Crystal record: Sr2CoGe (R3m)

This crystal was built from Sr2IrGe (R3m) by replacing Ir by Co.

Method
We optimised the atoms and lattice with plane-wave r2SCAN, keeping the symmetry. For comparison we relaxed it with the hybrid HSE06, PBEsol and the machine-learned potential MACE-MPA-0.

Computing times, on virtual CPUs of a shared AMD EPYC server
Method | k-points | One run
r2SCAN | 9×9×9 | 54 s on 1 CPU
PBEsol | 9×9×9 | 39 s on 1 CPU
r2SCAN (second run) | 9×9×9 | 40 s on 1 CPU
HSE06 | 7×7×7 | 75 s on 4 CPUs
MACE-MPA-0 | n/a | under 1 s on 1 CPU
PBEsol+DMFT (w2dynamics) | 10×10×10 | not given
One run is the wall time to compute the 4-atom cell from scratch, at fixed geometry with those k-points, plus any analysis of its bands, orbitals and charges, which differs between methods. DMFT's k-points and times are for primitive cells, which can have fewer atoms, and one run covers its bands and all the iterations of its loop.

The properties listed below are for a state with no moment on Co. The Fermi velocity is from interpolated bands, which at times puts it 10 to 20% too low. HSE06 tends to make a metal's bands too wide and its moments too large, so a GGA is often nearer to measurement. The density of states is a broadened average over interpolated bands, and can be 20% or more from the value at the Fermi level itself.

Properties
Property | r2SCAN | HSE06 | PBEsol | MACE-MPA-0
Formation energy (eV/atom) | −0.202 | −0.020 | −0.267 | −0.246
Volume per atom (Å³) | 30.89 | 31.21 | 29.81 | 30.48
Bulk modulus (GPa) | 28 | 24 | 27 | 30
Density of states at E_F (states/eV per atom) | 0.97 | 0.66 | 1.00 | n/a
Shear modulus (GPa) | 10 | n/a | 9 | 12
Highest phonon at Γ (cm⁻¹) | n/a | 200 | 236 | 204
Mean Fermi velocity (10⁵ m/s) | 2.7 | 3.7 | 2.6 | n/a

It has no band gap in r2SCAN. It has none in HSE06 either. Dynamical mean-field theory (PBEsol+DMFT in w2dynamics; U = 7.3 eV and J = 0.88 eV on Co d) describes the paramagnet at 600 K. Such results depend on U and J. The paramagnet is a Fermi liquid. It has a mass enhancement of 1.3 and no large unscreened d moment.

Stability
At 0 K, PBEsol finds no imaginary vibration at the zone centre.

Structure
The crystal is trigonal (R3m). Its primitive cell in POSCAR format:
Sr2CoGe
1.0
-4.15 0 0
2.075 -3.594 0
2.075 1.198 8.2839
Ge Sr Co
1 2 1
Direct
0.499 0.2495 0.7485
0.0003 0.0002 0.0005
0.6644 0.8322 0.4966
0.1659 0.5829 0.7488